Relaxed structures: Sc2ZnSnN4

One point defect at a time was put into Sc2ZnSnN4: N vacancy (next to 3 Sc and 1 Sn); Sn-on-Sc antisite (site 2 of 2); Sn vacancy. The perfect cell has 32 atoms. Its lattice was held, and the atoms relaxed.

A neutral N vacancy (next to 3 Sc and 1 Sn) in Sc2ZnSnN4 (Pm), 32-atom cell, spin-polarized, relaxed in r2SCAN:
31
Lattice="-5.3266 0 6.0243 5.3337 0 6.0309 5.3301 6.9409 0.0033" pbc="T T T"
N 0.588 0 2.076
Sc 2.694 3.471 2.069
Zn -0.008 1.746 3
N 3.254 1.714 3.001
Zn 5.322 5.195 3.003
N 3.253 5.213 3.069
Sc -2.663 1.721 4.964
N 0.663 1.714 5.033
Sc 2.801 1.725 4.987
N 0.544 5.136 4.987
Sc 2.667 5.219 4.967
N 5.993 5.227 5.037
Sc 8.131 5.216 4.99
N 3.396 0 6.024
N -2.067 3.414 6.02
N 3.263 3.527 6.024
Sn -5.167 0 6.07
Sn -0.132 0 6.058
Sn 0.031 3.418 6.067
Sn 5.361 3.523 6.07
N 0.636 0 8.006
N 0.593 3.473 8.039
N 5.923 3.468 8.042
Sc -2.649 0 8.098
Sc 2.73 0 8.059
Sc 2.697 3.469 8.097
Zn -0.009 1.716 8.957
N 3.257 5.227 9.028
Zn 5.322 5.225 8.96
N 3.256 1.728 9.097
N 0.548 1.805 11.014

A neutral N vacancy (next to 3 Sc and 1 Sn) in Sc2ZnSnN4 (Pm), 32-atom cell, spin-polarized, relaxed in PBEsol:
31
Lattice="-5.2907 0 6.0011 5.297 0 6.0071 5.2938 6.9218 0.003" pbc="T T T"
N 0.59 0 2.082
Sc 2.68 3.462 2.064
Zn -0.005 1.74 2.986
N 3.231 1.71 2.991
Zn 5.289 5.182 2.989
N 3.23 5.2 3.053
Sc -2.64 1.721 4.943
Sc 2.653 5.201 4.946
N 0.652 1.707 5.001
Sc 2.779 1.719 4.967
N 0.546 5.124 4.955
N 5.946 5.215 5.004
Sc 8.073 5.203 4.97
Sn -5.125 0 6.05
Sn -0.139 0 6.031
N 3.364 0 6.002
N -2.069 3.409 5.998
Sn 0.036 3.411 6.044
N 3.225 3.513 6.001
Sn 5.33 3.51 6.047
N 0.624 0 7.981
Sc 2.708 0 8.028
N 0.587 3.462 8.021
N 5.881 3.46 8.024
Sc -2.62 0 8.066
Sc 2.683 3.46 8.068
Zn -0.006 1.711 8.924
Zn 5.288 5.211 8.927
N 3.234 5.212 8.995
N 3.233 1.722 9.057
N 0.549 1.797 10.959

A neutral Sn-on-Sc antisite (site 2 of 2) in Sc2ZnSnN4 (Pm), 32-atom cell, relaxed in r2SCAN:
32
Lattice="-5.3266 0 6.0243 5.3337 0 6.0309 5.3301 6.9409 0.0033" pbc="T T T"
Sn 0.019 0.025 0.064
N 0.606 0.006 2.033
Sc 2.688 3.453 2.065
Zn -0.014 1.738 2.969
N 3.265 1.731 3.023
N 3.299 5.206 3.038
Zn 5.367 5.206 2.973
Sc -2.605 1.734 4.957
N 0.592 1.734 5.011
Sc 2.725 1.737 4.96
N 0.568 5.206 5.012
Sn 2.679 5.206 4.96
N 5.96 5.206 5.006
Sc 8.081 5.206 4.982
N 3.262 0.014 6.035
N -2.069 3.456 6.031
N 3.287 3.516 6.002
N 3.287 6.896 6.002
Sn 0.023 3.445 6.092
Sn 5.407 3.485 6.066
Sn 5.407 6.927 6.066
Sc 2.692 0.018 8.092
N 0.61 3.465 8.06
Sc 2.705 3.477 8.097
N 5.928 3.475 8.058
Sc 2.705 6.935 8.097
N 5.928 6.937 8.058
Zn -0.01 1.732 8.997
Zn 5.292 5.206 8.966
N 3.269 1.74 9.051
N 3.264 5.206 9.057
N 0.596 1.737 11.038

A neutral Sn-on-Sc antisite (site 2 of 2) in Sc2ZnSnN4 (Pm), 32-atom cell, relaxed in PBEsol:
32
Lattice="-5.2907 0 6.0011 5.297 0 6.0071 5.2938 6.9218 0.003" pbc="T T T"
Sn 0.02 0.025 0.065
N 0.603 0.007 2.035
Sc 2.674 3.442 2.057
Zn -0.01 1.734 2.958
N 3.244 1.727 3.01
N 3.282 5.191 3.016
Zn 5.337 5.191 2.959
Sc -2.585 1.73 4.937
Sc 2.708 1.731 4.94
Sn 2.663 5.191 4.938
N 0.588 1.731 4.979
N 0.551 5.191 4.977
N 5.917 5.191 4.973
Sc 8.027 5.191 4.961
N 3.222 0.013 6.011
N -2.072 3.448 6.008
N 3.254 3.499 5.983
Sn 5.376 3.474 6.044
N 3.254 6.884 5.983
Sn 5.376 6.909 6.044
Sn 0.024 3.436 6.069
N 0.606 3.454 8.039
N 5.888 3.465 8.04
N 5.888 6.918 8.04
Sc 2.677 0.019 8.061
Sc 2.691 3.466 8.069
Sc 2.691 6.917 8.069
Zn 5.256 5.191 8.93
Zn -0.007 1.727 8.962
N 3.247 1.734 9.014
N 3.239 5.191 9.02
N 0.591 1.73 10.983

A neutral Sn vacancy in Sc2ZnSnN4 (Pm), 32-atom cell, spin-polarized, relaxed in r2SCAN:
31
Lattice="-5.3266 0 6.0243 5.3337 0 6.0309 5.3301 6.9409 0.0033" pbc="T T T"
N 0.333 0 2.119
Sc 2.695 3.438 2.06
Zn -0.09 1.74 3.005
N 3.327 1.732 3.012
N 3.194 5.227 3.001
Zn 5.24 5.201 3.008
N 0.709 1.965 4.836
N 6.039 4.976 4.84
Sc -2.667 1.728 4.979
Sc 2.843 1.695 4.98
N 0.512 5.15 5.01
Sc 2.663 5.213 4.982
Sc 8.173 5.245 4.983
N -2.068 3.446 6.035
N 3.262 3.495 6.038
Sn -5.06 0 6.082
N -2.648 0 6.07
N 3.386 0 6.05
Sn -0.004 3.449 6.088
Sn 5.327 3.492 6.091
Sc -1.784 0 7.96
Sc 2.62 0 8.04
N 5.921 3.421 8.047
N 0.591 3.52 8.044
Sc 2.698 3.502 8.088
N 0.43 0 8.225
N 3.197 1.714 9.029
Zn 0.058 1.863 9.034
Zn 5.388 5.078 9.038
N 3.33 5.208 9.039
N 0.516 1.791 11.037

A neutral Sn vacancy in Sc2ZnSnN4 (Pm), 32-atom cell, spin-polarized, relaxed in PBEsol:
31
Lattice="-5.2907 0 6.0011 5.297 0 6.0071 5.2938 6.9218 0.003" pbc="T T T"
Sc 2.677 3.422 2.046
N 0.272 0 2.122
Zn -0.067 1.731 3.029
N 3.345 1.723 2.99
N 3.159 5.214 2.971
Zn 5.227 5.191 3.032
N 0.677 1.915 4.835
N 5.971 5.007 4.838
Sc -2.629 1.72 4.965
Sc 2.747 1.686 4.954
N 0.536 5.131 5
Sc 2.665 5.201 4.968
Sc 8.041 5.236 4.957
N 3.358 0 6.005
Sn -0.002 3.412 6.04
N -2.082 3.451 6.01
N 3.211 3.471 6.013
Sn 5.291 3.51 6.043
Sn -5.041 0 6.059
N -2.64 0 6.057
Sc -1.695 0 7.901
Sc 2.575 0 7.969
N 5.863 3.41 8.026
N 0.569 3.512 8.023
Sc 2.68 3.5 8.05
N 0.44 0 8.174
N 3.162 1.708 8.975
Zn 0.117 1.834 9.028
Zn 5.41 5.088 9.031
N 3.348 5.198 8.994
N 0.539 1.79 11.004
